Relaxed structures: MgCdTe2

The amount of V in strained MgCdTe2 was varied, by putting it in place of one Cd atom in cells of 28 and 16 atoms. In each cell the atoms and the lattice normal to the strained plane relaxed.

V substituting for Cd in MgCdTe2 (R3m), under +0.75% of biaxial strain in the (0001) plane ({111} on the underlying cubic axes), 14.3% V, spin-polarized, relaxed in PBEsol (VASP):
{"group": "R3", "cell": {"a": 12.204, "c": 22.171}, "sites": [["Cd", "9b", 0.0534, 0.2427, 0.9507], ["Cd", "9b", 0.1415, 0.7185, 0.285], ["Mg", "3a", 0, 0, 0.7839], ["Mg", "9b", 0.0486, 0.2401, 0.4521], ["Mg", "9b", 0.1448, 0.7141, 0.7839], ["Te", "3a", 0, 0, 0.414], ["Te", "3a", 0, 0, 0.9101], ["Te", "9b", 0.0485, 0.2394, 0.0781], ["Te", "9b", 0.0509, 0.2396, 0.5777], ["Te", "9b", 0.1414, 0.7133, 0.4125], ["Te", "9b", 0.1552, 0.7102, 0.9101], ["V", "3a", 0, 0, 0.2922]]}

V substituting for Cd in MgCdTe2 (R3m), under +0.75% of biaxial strain in the (0001) plane ({111} on the underlying cubic axes), 25% V, spin-polarized, relaxed in PBEsol (VASP):
{"group": "R3m", "cell": {"a": 9.225, "c": 21.941}, "sites": [["Cd", "9b", 0.001, 0.5005, 0.4992], ["Mg", "3a", 0, 0, 0.9983], ["Mg", "9b", 0.1672, 0.3345, 0.3321], ["Te", "3a", 0, 0, 0.1248], ["Te", "3a", 0, 0, 0.6215], ["Te", "9b", 0.0126, 0.5063, 0.127], ["Te", "9b", 0.1667, 0.3334, 0.9608], ["V", "3a", 0, 0, 0.4981]]}
